Relaxed structures: WMoSSe3

In WMoSSe3, one Mo atom in 4 was replaced by V, Nb or Sb. All runs used one cell of 24 atoms, in which the atoms and the lattice relaxed.

V substituting for Mo in WMoSSe3 (P3m1), 1 in 4, relaxed in PBE+D3(BJ) (VASP):
{"group": "P3m1", "cell": {"a": 6.51, "c": 12.422}, "sites": [["Mo", "3d", 0.5002, 0.0004, 0.2598], ["S", "1c", "2/3", "1/3", 0.3802], ["S", "3d", 0.1631, 0.3263, 0.3769], ["Se", "1a", 0, 0, 0.6097], ["Se", "1a", 0, 0, 0.8824], ["Se", "1c", "2/3", "1/3", 0.1233], ["Se", "3d", 0, 0.5, 0.8825], ["Se", "3d", 0.0003, 0.5002, 0.6095], ["Se", "3d", 0.1639, 0.3278, 0.1252], ["V", "1a", 0, 0, 0.2595], ["W", "1c", "2/3", "1/3", 0.7457], ["W", "3d", 0.1667, 0.3334, 0.7459]]}

Nb substituting for Mo in WMoSSe3 (P3m1), 1 in 4, relaxed in PBE+D3(BJ) (VASP):
{"group": "P3m1", "cell": {"a": 6.546, "c": 12.452}, "sites": [["Mo", "3d", 0.0014, 0.5007, 0.2593], ["Nb", "1a", 0, 0, 0.2599], ["S", "1c", "2/3", "1/3", 0.378], ["S", "3d", 0.1692, 0.3384, 0.3803], ["Se", "1a", 0, 0, 0.6108], ["Se", "1a", 0, 0, 0.8818], ["Se", "1c", "2/3", "1/3", 0.1242], ["Se", "3d", 0.0003, 0.5001, 0.6106], ["Se", "3d", 0.1687, 0.3373, 0.122], ["Se", "3d", 0.5001, 0.0002, 0.8817], ["W", "1c", "2/3", "1/3", 0.7458], ["W", "3d", 0.1667, 0.3334, 0.746]]}

Sb substituting for Mo in WMoSSe3 (P3m1), 1 in 4, spin-polarized, relaxed in PBE+D3(BJ) (VASP):
{"group": "P3m1", "cell": {"a": 6.672, "c": 12.409}, "sites": [["Mo", "3d", 0.0052, 0.5026, 0.2573], ["S", "1c", "2/3", "1/3", 0.3751], ["S", "3d", 0.178, 0.356, 0.3816], ["Sb", "1a", 0, 0, 0.2622], ["Se", "1a", 0, 0, 0.6125], ["Se", "1a", 0, 0, 0.8811], ["Se", "1c", "2/3", "1/3", 0.1245], ["Se", "3d", 0.1758, 0.3517, 0.1198], ["Se", "3d", 0.5, 0, 0.6126], ["Se", "3d", 0.5, 0, 0.881], ["W", "1c", "2/3", "1/3", 0.7469], ["W", "3d", 0.1667, 0.3333, 0.7469]]}
